Relaxed structures: TaNb2MoAs4

In TaNb2MoAs4, every Ta atom was replaced by Hf or W. Each began in the structure of TaNb2MoAs4, and the atoms and the lattice relaxed within its symmetry.

TaNb2MoAs4 (Pmm2), relaxed in r2SCAN (VASP):
{"group": "Pmm2", "cell": {"a": 3.403, "b": 3.419, "c": 11.813}, "sites": [["As", "1b", 0, 0.5, 0.3284], ["As", "1b", 0, 0.5, 0.8358], ["As", "1d", 0.5, 0.5, 0.0868], ["As", "1d", 0.5, 0.5, 0.5817], ["Mo", "1c", 0.5, 0, 0.2509], ["Nb", "1a", 0, 0, 0.0044], ["Nb", "1c", 0.5, 0, 0.7504], ["Ta", "1a", 0, 0, 0.495]]}

TaNb2MoAs4 (Pmm2), relaxed in PBEsol (VASP):
{"group": "Pmm2", "cell": {"a": 3.366, "b": 3.42, "c": 11.667}, "sites": [["As", "1b", 0, 0.5, 0.3284], ["As", "1b", 0, 0.5, 0.8358], ["As", "1d", 0.5, 0.5, 0.0862], ["As", "1d", 0.5, 0.5, 0.5823], ["Mo", "1c", 0.5, 0, 0.2504], ["Nb", "1a", 0, 0, 0.0044], ["Nb", "1c", 0.5, 0, 0.7507], ["Ta", "1a", 0, 0, 0.4953]]}

HfNb2MoAs4 (Pmm2), relaxed in PBEsol (VASP):
{"group": "Pmm2", "cell": {"a": 3.406, "b": 3.452, "c": 11.738}, "sites": [["As", "1b", 0, 0.5, 0.3249], ["As", "1b", 0, 0.5, 0.8365], ["As", "1d", 0.5, 0.5, 0.0822], ["As", "1d", 0.5, 0.5, 0.5895], ["Hf", "1a", 0, 0, 0.4979], ["Mo", "1c", 0.5, 0, 0.2426], ["Nb", "1a", 0, 0, 0.0036], ["Nb", "1c", 0.5, 0, 0.756]]}

WNb2MoAs4 (Pmm2), relaxed in PBEsol (VASP):
{"group": "Pmm2", "cell": {"a": 3.353, "b": 3.39, "c": 11.616}, "sites": [["As", "1b", 0, 0.5, 0.3314], ["As", "1b", 0, 0.5, 0.8347], ["As", "1d", 0.5, 0.5, 0.088], ["As", "1d", 0.5, 0.5, 0.5787], ["Mo", "1c", 0.5, 0, 0.254], ["Nb", "1a", 0, 0, 0.0044], ["Nb", "1c", 0.5, 0, 0.7467], ["W", "1a", 0, 0, 0.4954]]}

HfNb2MoAs4 (Pmm2), held on the lattice of TaNb2MoAs4, relaxed in r2SCAN (VASP):
{"group": "Pmm2", "cell": {"a": 3.403, "b": 3.419, "c": 11.813}, "sites": [["As", "1b", 0, 0.5, 0.3252], ["As", "1b", 0, 0.5, 0.8368], ["As", "1d", 0.5, 0.5, 0.083], ["As", "1d", 0.5, 0.5, 0.5891], ["Hf", "1a", 0, 0, 0.4974], ["Mo", "1c", 0.5, 0, 0.2432], ["Nb", "1a", 0, 0, 0.0033], ["Nb", "1c", 0.5, 0, 0.7554]]}

HfNb2MoAs4 (Pmm2), held on the lattice of TaNb2MoAs4, relaxed in PBEsol (VASP):
{"group": "Pmm2", "cell": {"a": 3.366, "b": 3.42, "c": 11.668}, "sites": [["As", "1b", 0, 0.5, 0.3252], ["As", "1b", 0, 0.5, 0.8366], ["As", "1d", 0.5, 0.5, 0.0824], ["As", "1d", 0.5, 0.5, 0.5897], ["Hf", "1a", 0, 0, 0.4976], ["Mo", "1c", 0.5, 0, 0.2428], ["Nb", "1a", 0, 0, 0.0034], ["Nb", "1c", 0.5, 0, 0.7557]]}
